Relaxed structures: CuAlS2

In CuAlS2, a fraction x of the Al atoms was replaced by Fe. Every composition used one cell of 8 atoms with 2 of these sites, and the atoms and the lattice relaxed.

CuAlS2 (I-42d), relaxed in N12 (VASP):
{"group": "I-42d", "cell": {"a": 5.26, "c": 10.363}, "sites": [["Al", "4b", 0, 0, 0.5], ["Cu", "4a", 0, 0, 0], ["S", "8d", 0.2403, 0.75, 0.625]]}

Cu2AlFeS4 (I-4), spin-polarized, relaxed in N12 (VASP):
{"group": "I-4", "cell": {"a": 5.217, "c": 10.401}, "sites": [["Al", "2b", 0, 0, 0.5], ["Cu", "2a", 0, 0, 0], ["Cu", "2c", 0, 0.5, 0.25], ["Fe", "2d", 0, 0.5, 0.75], ["S", "8g", 0.2438, 0.75, 0.6251]]}

CuFeS2 (I-42d), not the ground state, relaxed in r2SCAN (VASP) (doubtful):
{"group": "I-42d", "cell": {"a": 5.096, "c": 10.017}, "sites": [["Cu", "4a", 0, 0, 0], ["Fe", "4b", 0, 0, 0.5], ["S", "8d", 0.2258, 0.75, 0.625]]}

CuFeS2 (I-42d), not the ground state, relaxed in PBEsol (Quantum ESPRESSO) (doubtful):
{"group": "I-42d", "cell": {"a": 5.032, "c": 9.962}, "sites": [["Cu", "4a", 0, 0, 0], ["Fe", "4b", 0, 0, 0.5], ["S", "8d", 0.2256, 0.75, 0.625]]}

CuFeS2 (I-42d), not the ground state, relaxed in N12 (VASP) (doubtful):
{"group": "I-42d", "cell": {"a": 5.06, "c": 9.987}, "sites": [["Cu", "4a", 0, 0, 0], ["Fe", "4b", 0, 0, 0.5], ["S", "8d", 0.2245, 0.75, 0.625]]}
